Relaxed structures: SeOF2

In SeOF2, every Se atom was replaced by S or Te. Each began in the structure of SeOF2, and the atoms and the lattice relaxed within its symmetry.

SeOF2 (P1), relaxed in LDA (GPAW):
4
Lattice="4.5608 -0.3116 0.39 -1.0858 3.3127 -0.2602 -1.7025 -1.303 3.6835" pbc="T T T"
F 0.677 1.256 0.499
F -1.694 2.698 1.224
O 1.356 -1.073 3.383
Se 1.623 1.542 3.63

SeOF2 (P1), relaxed in optPBE-vdW (VASP):
4
Lattice="4.9778 -0.3824 0.264 -1.223 3.6353 -0.093 -1.9505 -1.2375 3.8624" pbc="T T T"
F 0.708 1.291 0.565
F -1.936 2.994 1.429
O 1.474 -0.976 3.446
Se 1.587 1.919 3.885

SeOF2 (P1), relaxed in optB86b-vdW (VASP):
4
Lattice="4.8909 -0.3483 0.3075 -1.182 3.5424 -0.1365 -1.8901 -1.2559 3.8195" pbc="T T T"
F 0.702 1.28 0.55
F -1.871 2.906 1.375
O 1.461 -0.987 3.443
Se 1.619 1.826 3.834

SOF2 (P1), relaxed in rVV10 (our DFT code) (doubtful):
4
Lattice="4.7244 -0.4936 0.2598 -1.2242 3.7596 -0.3508 -1.8478 -1.5139 3.9098" pbc="T T T"
F 0.614 1.257 0.402
F -0.545 -0.544 1.447
O 1.362 -1.507 3.591
S 1.387 1.709 3.712

SOF2 (P1), relaxed in optPBE-vdW (VASP):
4
Lattice="4.7109 -0.5055 0.269 -1.2195 3.8256 -0.4318 -1.8447 -1.6221 3.9518" pbc="T T T"
F 0.599 1.269 0.363
F -0.503 -0.538 1.445
O 1.335 -1.652 3.668
S 1.375 1.654 3.675

SOF2 (P1), relaxed in r2SCAN+D3(BJ) (VASP):
4
Lattice="4.6053 -0.5354 0.2854 -1.2197 3.7783 -0.4758 -1.7768 -1.6346 3.8665" pbc="T T T"
F 0.577 1.25 0.326
F -0.443 -0.534 1.402
O 1.293 -1.704 3.638
S 1.339 1.568 3.552

SOF2 (P1), relaxed in HSE06+D3(BJ) (our DFT code):
4
Lattice="4.7476 -0.5526 0.2651 -1.2553 3.9476 -0.3975 -1.8497 -1.6138 4.0148" pbc="T T T"
F 0.562 1.251 0.38
F -0.493 -0.511 1.405
O 1.373 -1.669 3.763
S 1.37 1.768 3.794

SOF2 (P1), relaxed in LDA (SIESTA):
4
Lattice="4.454 -0.3588 0.2828 -1.0893 3.4158 -0.2635 -1.7355 -1.3347 3.6925" pbc="T T T"
F 0.628 1.233 0.454
F -1.643 2.84 1.159
O 1.27 -1.214 3.345
S 1.42 1.652 3.59

TeOF2 (P1), unstable to distortion according to a learned potential, relaxed in rVV10 (our DFT code) (doubtful):
4
Lattice="4.7235 -0.328 0.5372 -1.123 3.416 -0.4311 -1.6719 -1.5031 3.9568" pbc="T T T"
F 0.709 1.333 0.512
F -0.624 -0.613 1.611
O 1.438 -1.236 3.755
Te 1.85 1.274 3.792

TeOF2 (P1), unstable to distortion according to a learned potential, relaxed in optPBE-vdW (VASP):
4
Lattice="4.8747 -0.2816 0.5336 -1.1253 3.3995 -0.438 -1.7493 -1.5228 3.9989" pbc="T T T"
F 0.724 1.312 0.51
F -1.781 2.786 1.164
O 1.503 -1.205 3.803
Te 1.902 1.283 3.838

TeOF2 (P1), unstable to distortion according to a learned potential, relaxed in optB86b-vdW (VASP) (doubtful: it relaxed to a cell whose proportions differ from the given one's by over 8%):
4
Lattice="4.7868 -0.163 0.5772 -1.0312 3.1198 -0.5343 -1.7258 -1.5443 4.0413" pbc="T T T"
F 0.687 1.321 0.483
F -0.656 -0.559 1.59
Te 1.996 0.969 3.841
O 1.471 -1.183 3.881

TeOF2 (P1), unstable to distortion according to a learned potential, relaxed in r2SCAN+D3(BJ) (VASP):
4
Lattice="4.7124 -0.2993 0.5462 -1.0979 3.294 -0.527 -1.6746 -1.5735 3.9583" pbc="T T T"
F 0.69 1.288 0.455
F -0.59 -0.582 1.571
Te 1.852 1.079 3.716
O 1.429 -1.311 3.812

TeOF2 (P1), unstable to distortion according to a learned potential, relaxed in HSE06+D3(BJ) (our DFT code):
4
Lattice="4.7604 -0.3338 0.5465 -1.134 3.4388 -0.442 -1.6747 -1.5235 3.9385" pbc="T T T"
F 0.695 1.293 0.496
F -1.749 2.827 1.115
O 1.49 -1.256 3.784
Te 1.85 1.308 3.793
